Relaxed structures: K2Sb2SeTe3

In K2Sb2SeTe3, one Te atom in 12 (site 2 of 3) was replaced by Br or Bi. All runs used one cell of 32 atoms, in which the atoms and the lattice relaxed.

K2Sb2SeTe3 (P1), relaxed in r2SCAN+D3(BJ)-ATM:
32
Lattice="-7.1777 6.9137 -0.0358 9.2089 2.9354 -6.5536 -10.3593 -3.8288 -6.5471" pbc="T T T"
Te -4.124 2.261 -10.075
Sb -4.345 -0.529 -9.92
Sb -4.836 6.348 -9.948
Te -7.102 -0.977 -9.702
Te -7.593 5.899 -9.73
Te -0.907 5.862 -9.723
K -0.783 2.426 -9.626
K -7.469 2.463 -9.633
Te -10.808 -0.4 -6.869
Te -4.122 -0.437 -6.861
Te -4.613 6.439 -6.89
Te 2.073 6.402 -6.883
Sb -6.89 -0.928 -6.582
K -4.183 3.026 -6.57
K 2.503 2.989 -6.563
K -10.87 3.063 -6.578
Sb -7.381 5.948 -6.611
Sb -0.694 5.91 -6.604
Sb 5.992 5.873 -6.596
Se 5.855 3.325 -6.37
Se -14.205 3.437 -6.392
Se -7.518 3.399 -6.384
Se -0.832 3.362 -6.377
Te -6.646 -0.712 -3.514
Te -0.451 6.127 -3.535
Te -7.137 6.164 -3.542
Sb -0.672 3.338 -3.38
Sb -7.358 3.375 -3.387
Te -3.429 2.889 -3.162
K -3.305 -0.547 -3.065
K -3.796 6.329 -3.093
K -0.019 0.016 -0.002

Br substituting for Te (site 2 of 3) in K2Sb2SeTe3 (P1), 1 in 12, relaxed in r2SCAN:
32
Lattice="-7.1958 6.9582 -0.1023 9.2099 2.99 -6.4817 -10.4709 -3.8673 -6.6111" pbc="T T T"
Sb -4.86 5.894 -10.19
Sb -4.348 -0.298 -10.046
Te -4.271 2.783 -10.04
Te -7.609 5.907 -9.825
K -7.646 2.494 -9.718
K -0.753 2.455 -9.725
Te -0.944 5.9 -9.7
Te -7.048 -0.964 -9.617
Te -4.573 6.342 -6.976
Te -10.889 -0.431 -6.914
Te 2.017 6.421 -6.853
Te -4.128 -0.523 -6.807
Sb -6.848 -1.035 -6.708
K 2.42 2.935 -6.678
K -10.872 3.037 -6.657
Sb -7.344 5.984 -6.68
Sb -13.667 -0.597 -6.61
Sb -0.747 5.92 -6.587
K 1.949 9.915 -6.588
K -4.262 2.945 -6.483
Se -14.222 3.292 -6.504
Se -7.561 3.436 -6.442
Se -0.889 3.361 -6.355
Se 5.745 3.67 -6.143
Te -7.38 6.269 -3.59
Br -6.804 -0.375 -3.458
Sb -7.421 3.453 -3.457
Te -0.549 6.13 -3.512
Sb -0.715 3.333 -3.405
K -3.949 6.34 -3.298
K -3.668 -0.619 -3.151
Te -3.456 2.876 -3.061

Br substituting for Te (site 2 of 3) in K2Sb2SeTe3 (P1), 1 in 12, relaxed in PBEsol:
32
Lattice="-6.801 6.7481 0.0494 8.9637 3.0257 -6.5327 -10.0105 -4.0103 -6.4513" pbc="T T T"
Te -3.815 2.667 -9.901
Sb -4.454 5.722 -9.837
Sb -3.927 -0.343 -9.737
K -0.498 2.384 -9.591
Te -7.296 5.701 -9.623
Te -0.823 5.755 -9.623
Te -6.695 -1.078 -9.509
K -7.091 2.33 -9.483
Te -4.218 6.141 -6.836
Te 2.154 6.304 -6.795
Te -10.311 -0.632 -6.726
Te -3.845 -0.606 -6.658
Sb -6.632 -1.185 -6.618
K 2.538 2.879 -6.644
K -10.328 2.774 -6.524
Sb -0.628 5.683 -6.534
Sb -7.06 5.794 -6.549
K -3.928 2.793 -6.386
Se -0.67 3.121 -6.267
Se -7.149 3.255 -6.256
Se -13.542 2.99 -6.225
Se 5.699 3.608 -6.097
Te -0.316 5.908 -3.512
Te -6.9 6.12 -3.493
Br -6.416 -0.926 -3.404
Sb -0.512 3.127 -3.296
Sb -7.008 3.312 -3.288
K -3.593 6.23 -3.068
Te -3.332 2.806 -2.986
K -3.388 -0.62 -2.933
Sb -3.125 3.141 -0.002
K -6.847 6.715 -0.015

Br substituting for Te (site 2 of 3) in K2Sb2SeTe3 (P1), 1 in 12, relaxed in r2SCAN+D3(BJ)-ATM:
32
Lattice="-7.0598 6.8329 -0.1165 9.0884 3.0043 -6.4514 -10.3195 -3.831 -6.536" pbc="T T T"
Sb -4.755 5.821 -10.081
Sb -4.24 -0.354 -9.956
Te -4.157 2.724 -9.944
Te -7.511 5.832 -9.77
K -0.714 2.443 -9.658
K -7.493 2.457 -9.655
Te -0.917 5.841 -9.652
Te -6.964 -0.955 -9.563
Te -4.476 6.271 -6.946
Te -10.681 -0.443 -6.84
Te 2.059 6.37 -6.818
Sb -6.774 -1.012 -6.652
Te -4.041 -0.508 -6.742
K 2.415 2.929 -6.624
K -10.714 2.968 -6.596
Sb -7.258 5.918 -6.638
Sb -0.709 5.893 -6.551
K 1.974 9.808 -6.583
Sb -13.462 -0.633 -6.54
Se -14.014 3.213 -6.472
K -4.18 2.905 -6.433
Se -7.445 3.369 -6.412
Se -0.86 3.332 -6.33
Se 5.698 3.61 -6.143
Te -7.24 6.198 -3.579
Te -0.501 6.091 -3.494
Br -6.694 -0.333 -3.424
Sb -0.662 3.287 -3.398
Sb -7.272 3.376 -3.443
K -3.859 6.252 -3.268
K -3.603 -0.614 -3.073
Te -3.404 2.834 -3.055

Bi substituting for Te (site 2 of 3) in K2Sb2SeTe3 (P1), 1 in 12, spin-polarized, relaxed in r2SCAN:
32
Lattice="-7.2378 6.8976 0.0119 8.7624 2.3429 -6.6784 -10.3891 -3.8222 -7.7567" pbc="T T T"
K -1.633 -1.407 -13.998
Te -4.532 1.862 -11.595
Sb -4.814 -0.92 -11.18
Te -7.532 -1.326 -10.981
Sb -5.283 5.76 -10.859
Te -8.046 5.463 -10.567
Te -1.493 5.231 -10.346
K -7.813 2.009 -10.207
K -1.46 1.83 -9.837
Te -10.903 -0.378 -8.46
Te -4.345 -0.554 -8.18
Te -4.883 6.123 -7.897
Te 1.656 5.975 -7.65
Sb -7.026 -1.065 -7.493
Se -14.333 3.281 -7.269
Sb -7.608 5.645 -7.312
K -11.063 2.961 -7.096
Se -7.742 3.111 -7.037
Sb -1.061 5.45 -7.03
K -4.481 2.777 -6.791
Se -1.141 2.919 -6.751
K 2.156 2.578 -6.633
Se 5.48 2.739 -6.51
Bi -6.549 -0.573 -4.58
Te -7.145 6.036 -4.353
Te -0.666 5.867 -4.086
Sb -7.502 3.275 -3.928
Sb -0.915 3.09 -3.655
Te -3.666 2.653 -3.389
K -3.09 -0.697 -2.895
K -3.967 6.021 -2.684
Sb -3.236 2.928 -0.113

Bi substituting for Te (site 2 of 3) in K2Sb2SeTe3 (P1), 1 in 12, spin-polarized, relaxed in PBEsol:
32
Lattice="-6.9496 6.6247 0.0089 8.4041 2.2432 -6.6379 -10.0516 -3.7473 -7.855" pbc="T T T"
K -8.642 5.114 -13.91
Te -4.381 1.787 -11.734
Sb -4.666 -0.998 -11.288
Te -7.401 -1.38 -10.936
Sb -5.143 5.553 -10.934
Te -7.911 5.174 -10.52
Te -1.615 5.027 -10.306
K -7.562 1.859 -10.188
K -1.372 1.752 -9.856
Te -10.472 -0.49 -8.678
Te -4.104 -0.605 -8.34
Te -4.675 5.885 -7.995
Te 1.633 5.71 -7.741
Sb -6.791 -0.993 -7.578
Sb -7.392 5.43 -7.36
Se -13.873 3.081 -7.279
K -10.718 2.691 -7.077
Sb -1.091 5.252 -7.087
Se -7.517 2.875 -7.025
K -4.352 2.609 -6.795
Se -1.167 2.708 -6.753
K 2.008 2.42 -6.489
Se 5.195 2.528 -6.428
Bi -6.205 -0.409 -4.705
Te -6.778 5.834 -4.452
Te -0.629 5.697 -4.158
Sb -7.234 3.058 -4.049
Sb -0.895 2.906 -3.761
Te -3.672 2.484 -3.382
K -2.848 -0.672 -2.809
K -3.785 5.739 -2.558
Sb -3.141 2.818 -0.16

Bi substituting for Te (site 2 of 3) in K2Sb2SeTe3 (P1), 1 in 12, spin-polarized, relaxed in r2SCAN+D3(BJ)-ATM:
32
Lattice="-7.1315 6.7995 0.0492 8.6984 2.3414 -6.6445 -10.2032 -3.7751 -7.5573" pbc="T T T"
K -1.522 -1.367 -13.816
Te -4.42 1.89 -11.353
Sb -4.642 -0.905 -10.983
Sb -5.093 5.716 -10.681
Te -7.848 5.344 -10.389
Te -1.375 5.118 -10.215
K -7.662 1.936 -9.984
K -1.366 1.764 -9.682
Te -10.656 -0.372 -8.201
Te -4.179 -0.533 -7.972
Te -4.705 6.07 -7.702
Te 1.746 5.925 -7.502
Sb -6.885 -0.99 -7.345
Sb -7.446 5.627 -7.169
Se -14.1 3.26 -7.066
K -10.868 2.919 -6.956
Se -7.593 3.094 -6.873
Sb -0.986 5.428 -6.942
K -4.365 2.752 -6.723
K 2.175 2.57 -6.596
Se -1.078 2.897 -6.644
Se 5.446 2.732 -6.459
Bi -6.487 -0.501 -4.422
Te -7.057 6.02 -4.203
Te -0.648 5.832 -3.992
Sb -7.329 3.24 -3.827
Sb -0.848 3.042 -3.61
Te -3.599 2.573 -3.353
Te 2.85 2.42 -3.226
K -3.101 -0.749 -2.84
K -3.906 5.893 -2.622
Sb -3.188 2.924 -0.104
